Crystal record: TiNb3Ru8Al4 (R-3m)

The starting structure is that of NbRu2Al (Fm-3m), with 1/4 of the Nb replaced by Ti in one ordered arrangement.

PBEsol: plane-wave DFT (VASP), gave the structure
PET-OMat-S: machine-learned potential, relaxed for itself

Computing times, on virtual CPUs of a shared server
Method | k-points | One run
PBEsol (VASP) | 8×8×8 | 3.9 min on 8 CPUs
MS2 (VASP) | 8×8×8 | 3.2 min on 16 CPUs
PET-OMat-S | n/a | under 1 s on 1 CPU
One run is the wall time to compute the 16-atom cell from scratch, at fixed geometry with those k-points, plus any analysis of its bands, orbitals and charges, which differs between methods.

The density of states is a broadened average over interpolated bands, and can be 20% or more from the value at the Fermi level itself. The orbitals' densities at the program's own Fermi level add up to more than the PBEsol density of states. Two such values in three are over 10% too low, and some by half. The k-mesh alone can make changes of about 3% in the density of states, so its trend here is hardly resolved. A review of the runs doubts the density of states, as the average over energy may be centred away from the program's own Fermi level.

data_TiNb3Ru8Al4
_symmetry_space_group_name_H-M 'R-3m'
_symmetry_Int_Tables_number 166
_cell_length_a 4.314
_cell_length_b 4.314
_cell_length_c 42.233
_cell_angle_alpha 90
_cell_angle_beta 90
_cell_angle_gamma 120
loop_
_atom_site_label
_atom_site_fract_x
_atom_site_fract_y
_atom_site_fract_z
Al1 0 0 0.3754
Al2 0 0 0.1261
Ti1 0 0 0.5
Nb1 0 0 0.2489
Nb2 0 0 0
Ru1 0 0 0.0627
Ru2 0 0 0.4378
Ru3 0 0 0.1874
Ru4 0 0 0.3125

At 0 K, PET-OMat-S finds no imaginary vibration in a supercell of 64 atoms.

Formation energy (eV/atom): PBEsol gives −0.672, PET-OMat-S gives −0.661
Volume per atom (Å³): PBEsol gives 14.18, PET-OMat-S gives 14.69
Bulk modulus (GPa): PET-OMat-S gives 219
Density of states within 0.4 eV of E_F (states/eV per atom): PBEsol gives 0.28

It has no band gap in PBEsol.